Relaxed structures: BaBPF10

Biaxial strain was applied to BaBPF10 in the (0001) plane. Positive strain is tensile. Indices refer to the conventional cell of the ordered crystal (P-62m). The atoms and the rest of the lattice relaxed, so that the only stress is the imposed one.

BaBPF10 (P-62m), relaxed in PBE (GPAW):
{"group": "P-62m", "cell": {"a": 10.604, "c": 6.235}, "sites": [["B", "3f", 0, 0.7505, 0], ["Ba", "1b", 0, 0, 0.5], ["Ba", "2c", "1/3", "2/3", 0], ["F", "3g", 0, 0.2819, 0.5], ["F", "3g", 0, 0.5887, 0.5], ["F", "6i", 0, 0.8269, 0.1854], ["F", "6j", 0.1254, 0.7356, 0], ["F", "12l", 0.1276, 0.4988, 0.3125], ["P", "3g", 0, 0.4366, 0.5]]}

BaBPF10 (P-62m), +0.5% biaxial strain in the (0001) plane, relaxed in PBE (GPAW):
{"group": "P-62m", "cell": {"a": 10.657, "c": 6.197}, "sites": [["B", "3f", 0, 0.7494, 0], ["Ba", "1b", 0, 0, 0.5], ["Ba", "2c", "1/3", "2/3", 0], ["F", "3g", 0, 0.2824, 0.5], ["F", "3g", 0, 0.5876, 0.5], ["F", "6i", 0, 0.8258, 0.1864], ["F", "6j", 0.1249, 0.7348, 0], ["F", "12l", 0.127, 0.4982, 0.3113], ["P", "3g", 0, 0.4362, 0.5]]}

BaBPF10 (P-62m), +1% biaxial strain in the (0001) plane, relaxed in PBE (GPAW):
{"group": "P-62m", "cell": {"a": 10.71, "c": 6.161}, "sites": [["B", "3f", 0, 0.7484, 0], ["Ba", "1b", 0, 0, 0.5], ["Ba", "2c", "1/3", "2/3", 0], ["F", "3g", 0, 0.2828, 0.5], ["F", "3g", 0, 0.5864, 0.5], ["F", "6i", 0, 0.8246, 0.1875], ["F", "6j", 0.1243, 0.7339, 0], ["F", "12l", 0.1264, 0.4976, 0.3102], ["P", "3g", 0, 0.4358, 0.5]]}

BaBPF10 (P-62m), +1.5% biaxial strain in the (0001) plane, relaxed in PBE (GPAW):
{"group": "P-62m", "cell": {"a": 10.763, "c": 6.122}, "sites": [["B", "3f", 0, 0.7474, 0], ["Ba", "1b", 0, 0, 0.5], ["Ba", "2c", "1/3", "2/3", 0], ["F", "3g", 0, 0.2832, 0.5], ["F", "3g", 0, 0.5852, 0.5], ["F", "6i", 0, 0.8235, 0.1886], ["F", "6j", 0.1237, 0.7331, 0], ["F", "12l", 0.1259, 0.497, 0.309], ["P", "3g", 0, 0.4354, 0.5]]}

BaBPF10 (P-62m), +1.5% biaxial strain in the (0001) plane, other dimensions held, relaxed in PBE (GPAW):
{"group": "P-62m", "cell": {"a": 10.763, "c": 6.235}, "sites": [["B", "3f", 0, 0.7492, 0], ["Ba", "1b", 0, 0, 0.5], ["Ba", "2c", "1/3", "2/3", 0], ["F", "3g", 0, 0.2857, 0.5], ["F", "3g", 0, 0.5878, 0.5], ["F", "6i", 0, 0.8251, 0.1855], ["F", "6j", 0.1239, 0.7347, 0], ["F", "12l", 0.1259, 0.4996, 0.3122], ["P", "3g", 0, 0.438, 0.5]]}
